Relaxed structures: TiPt3

The amount of Zr in strained TiPt3 was varied, by putting it in place of one Ti atom in cells of 32 and 16 atoms. In each cell the atoms and the lattice normal to the strained plane relaxed.

TiPt3 (Cmmm), under -0.5% of biaxial strain in the (110) plane, relaxed in PBEsol (VASP):
{"group": "Cmmm", "cell": {"a": 5.485, "b": 5.535, "c": 3.879}, "sites": [["Pt", "2b", 0, 0.5, 0], ["Pt", "4f", 0.25, 0.25, 0.5], ["Ti", "2a", 0, 0, 0]]}

Zr substituting for Ti in TiPt3 (Cmmm), under -0.5% of biaxial strain in the (110) plane, 12.5% Zr, relaxed in PBEsol (VASP):
{"group": "Fmmm", "cell": {"a": 10.971, "b": 11.139, "c": 15.515}, "sites": [["Pt", "8c", 0, 0.25, 0.25], ["Pt", "8d", 0.25, 0, 0.25], ["Pt", "8g", 0.2467, 0, 0.5], ["Pt", "8h", 0, 0.247, 0.5], ["Pt", "32p", 0.1246, 0.1246, 0.3745], ["Pt", "32p", 0.1266, 0.1268, 0.1264], ["Ti", "4b", 0, 0, 0.5], ["Ti", "8e", 0.25, 0.25, 0], ["Ti", "8f", 0.25, 0.25, 0.25], ["Ti", "8i", 0, 0, 0.2493], ["Zr", "4a", 0, 0, 0]]}

Zr substituting for Ti in TiPt3 (Cmmm), under -0.5% of biaxial strain in the (110) plane, 25% Zr, relaxed in PBEsol (VASP):
{"group": "Fmmm", "cell": {"a": 7.758, "b": 10.971, "c": 11.21}, "sites": [["Pt", "8h", 0, 0.2474, 0.5], ["Pt", "8i", 0, 0, 0.2517], ["Pt", "32p", 0.2474, 0.1261, 0.3735], ["Ti", "4b", 0, 0, 0.5], ["Ti", "8c", 0, 0.25, 0.25], ["Zr", "4a", 0, 0, 0]]}
